RuCu9Al2 (P-3m1)

The starting structure is that of Cu3Al (Fm-3m), with 1/3 of the Al replaced by Ru in one ordered arrangement.

How was it computed?
The geometry is from r2SCAN (VASP, 500 eV cutoff) under symmetry constraints. Values from the machine-learned potential SevenNet-0 follow a separate relaxation.

Computing times, on virtual CPUs of a shared server
Method | k-points | One run
r2SCAN (VASP) | 9×9×3 | not given
r2SCAN (GPAW) | 9×9×3 | 2.3 min on 8 CPUs
r2SCAN+rVV10 (VASP) | 9×9×3 | not given
SevenNet-0 | n/a | under 1 s on 1 CPU
One run is the wall time to compute the 12-atom cell from scratch, at fixed geometry with those k-points, plus any analysis of its bands, orbitals and charges, which differs between methods.

A machine-learned potential finds that this structure, once disturbed, distorts and gains at least 31 meV per atom. The density of states is a broadened average over interpolated bands, and can be 20% or more from the value at the Fermi level itself. The k-mesh alone can make changes of about 3% in the density of states, so its trend here is hardly resolved.

Where are the atoms?
The crystal is trigonal (P-3m1). Its primitive cell in extended XYZ format, in Å:
12
Lattice="4.0927 0 0 -2.0463 3.5444 0 0 0 10.0202" pbc="T T T"
Al 2.046 1.181 3.327
Al 0 2.363 6.693
Cu 0 2.363 1.647
Cu 2.046 1.181 0.875
Cu 0 0 2.533
Cu 0 0 5.01
Cu 0 2.363 4.195
Cu 2.046 1.181 5.825
Cu 2.046 1.181 8.373
Cu 0 0 7.487
Cu 0 2.363 9.145
Ru 0 0 0

What is known of its stability?
At 0 K, SevenNet-0 finds almost no stiffness against one strain.

What does the calculation predict?
Property | Method and value
Formation energy (eV/atom) | r2SCAN gives −0.015, SevenNet-0 gives −0.008
Volume per atom (Å³) | r2SCAN gives 12.11, SevenNet-0 gives 12.54
Density of states within 0.4 eV of E_F (states/eV per atom) | r2SCAN gives 0.45

It has no band gap in r2SCAN, and the states at the Fermi level are mainly Ru d and Cu d.